Trigonal Mg2Hg2Se3Te from first principles

This crystal was built from Mg2Cd2Se3Te (P3m1; itself made from CdSe by substitution) by replacing Cd by Hg.

Method
Our DFT code relaxed the cell in PBE, with our DFT code's soft PAW datasets, plane waves to 420 eV, Gaussian smearing of 0.02 eV. That geometry also served for the hybrid PBE0 (VASP). A copy was also relaxed with the machine-learned potential PET-MAD-S 1.6.

Computing times, on virtual CPUs of a shared Intel Xeon (Granite Rapids) server
Method | k-points | One run
PBE (our DFT code) | 6×6×2 | 48 s on 1 CPU
PBE0 (VASP) | 4×4×1 | not given
PET-MAD-S 1.6 | n/a | under 1 s on 1 CPU
One run is the wall time to compute the 8-atom cell from scratch, at fixed geometry with those k-points, plus any analysis of its bands, orbitals and charges, which differs between methods.

Spin-orbit coupling is left out of the properties listed below, though the crystal holds Hg and Te.

Structure
data_Mg2Hg2Se3Te
_symmetry_space_group_name_H-M 'P3m1'
_symmetry_Int_Tables_number 156
_cell_length_a 4.43
_cell_length_b 4.43
_cell_length_c 14.372
_cell_angle_alpha 90
_cell_angle_beta 90
_cell_angle_gamma 120
loop_
_atom_site_label
_atom_site_fract_x
_atom_site_fract_y
_atom_site_fract_z
Mg1 0 0 0.4833
Mg2 0.3333 0.6667 0.2523
Se1 0 0 0.8195
Se2 0.3333 0.6667 0.0707
Se3 0 0 0.3029
Hg1 0.3333 0.6667 0.7555
Hg2 0 0 0.008
Te1 0.3333 0.6667 0.5561

Stability
At 0 K, PBE finds no imaginary vibration at the zone centre.

Properties
Property | Method and value
Band gap (eV) | PBE gives 0.02, PBE0 gives 1.44
Formation energy (eV/atom) | PBE gives −0.640, PET-MAD-S 1.6 gives −0.773
Volume per atom (Å³) | PBE gives 30.53, PET-MAD-S 1.6 gives 29.73
Bulk modulus (GPa) | PET-MAD-S 1.6 gives 44
Highest TO phonon at Γ (cm⁻¹) | PBE gives 288, PET-MAD-S 1.6 gives 309

The PBE gap is so narrow that the bands may be crossed or inverted.